Crystal record: Sr2CaMn3O6 (Fmmm)

The starting structure is that of Ba2CaPd3O6 (Fmmm), with Pd replaced by Mn, and Ba replaced by Sr.

VASP relaxed the atoms and the lattice in PBE+U, with PBE PAW potentials (O, Ca_pv, Mn_pv, Sr_sv), a 520 eV cutoff, Gaussian smearing of 0.05 eV, U = 3.9 eV on Mn d and 4×4×4 k-points along the computed cell's own vectors. r2SCAN was run once at that geometry, with no U, from the same starting spins. The spins are collinear and spin–orbit coupling is left out, so no moment has an orbital part. An atom's moment is the part within a sphere round it, so the atoms' moments needn't add up to the cell's. In a test, such moments on V to Ni lay typically 0.2 to 0.4 μB from measured ordered moments. In a test, a search of spin orders like the one below ended with antiparallel spins for three in four known antiferromagnets, and with parallel ones for seven in eight ferromagnets.

Computing times, on virtual CPUs of a shared Intel Xeon server
Method | k-points | Work | Runs | Total CPU time
PBE+U (VASP) | 4×4×4 | 1 cell of 24 atoms, relaxed | 28 | 22 h
r2SCAN (VASP) | 4×4×4 | 1 cell of 24 atoms, fixed geometry | 1 | 95 min
A total includes any relaxation, mostly from another method's geometry, and further runs for band edges, spin states, other properties or references, whose cells and meshes can differ.

The PBE+U formation energy is against the pure elements, each relaxed by the same method but with no U on Mn. It includes the fitted corrections of Wang et al. (2021) that the Materials Project uses: −0.687 eV for each O and −1.668 eV for each Mn. In a test on known compounds, such values lay typically 0.05 eV per atom from measured enthalpies, and over 0.18 in one case of ten. It doesn't show whether the crystal is stable against other compounds.

The crystal is orthorhombic (Fmmm). Its 24-atom cell in extended XYZ format, in Å:
24
Lattice="0 5.7666 6.8189 4.6904 0 6.8189 4.6904 5.7666 0" pbc="T T T"
O 6.294 7.083 5.405
O 6.294 4.45 8.233
O 3.087 7.083 8.233
O 3.087 4.45 5.405
O 3.087 4.45 8.233
O 3.087 7.083 5.405
O 4.69 4.323 11.289
O 6.294 7.083 8.233
O 4.69 7.21 11.289
O 4.69 4.323 2.349
O 4.69 7.21 2.349
O 6.294 4.45 5.405
Ca 4.69 5.767 9.322
Ca 4.69 5.767 4.316
Mn 1.369 5.767 5.076
Mn 1.369 5.767 8.562
Mn 8.012 5.767 5.076
Mn 8.012 5.767 8.562
Mn 6.203 5.767 6.819
Mn 3.178 5.767 6.819
Sr 7.036 8.65 10.228
Sr 2.345 2.883 3.409
Sr 4.69 2.887 6.819
Sr 4.69 8.646 6.819

Spin moments in μB, in the same order of atoms:
PBE+U: −0.01 −0.01 0.01 0.01 0.01 0.01 0.00 −0.01 0.00 0.00 0.00 −0.01 0.00 0.00 4.41 4.41 −4.41 −4.41 −3.34 3.34 0.00 0.00 0.00 0.00
r2SCAN: −0.05 −0.05 0.05 0.05 0.05 0.05 0.00 −0.05 0.00 0.00 0.00 −0.05 0.00 0.00 4.24 4.24 −4.24 −4.24 −3.15 3.15 0.00 0.00 0.00 0.00

Property | Method and value
Net spin moment of the 24-atom cell | PBE+U gives 0.00 μB, r2SCAN gives 0.00 μB
Formation energy | PBE+U gives −2.313 eV/atom
Volume | PBE+U gives 15.37 Å³ per atom

In PBE+U the state given has antiparallel spins that cancel, and a gap at the computed k-points. Its spins started with sizes of 5 μB on Mn. The crystal was first relaxed from a start with parallel spins, and two other patterns of signs were then tried at that geometry. The lower lay 22 meV per atom of Mn below the first state, so it was relaxed in its turn and is the one given. The first had parallel spins, with a net moment of 26.00 μB for this cell. An order that wasn't tried may lie lower. The relaxation kept the symmetry of the atoms and their starting spins. Any distortions of under 0.02 Å were then averaged out.